Relaxed structures: Ti4H5

In Ti4H5, every Ti atom was replaced by Mn or Zr. Each began in the structure of Ti4H5, and the atoms and the lattice relaxed within its symmetry.

Mn4H5 (P-42m), held on the lattice of Ti4H5, spin-polarized, relaxed in PBE (GPAW):
{"group": "P-42m", "cell": {"a": 4.237, "c": 4.551}, "sites": [["H", "1c", 0, 0, 0.5], ["H", "2e", 0, 0.5, 0], ["H", "2f", 0, 0.5, 0.5], ["Mn", "4n", 0.2537, 0.2537, 0.2503]]}
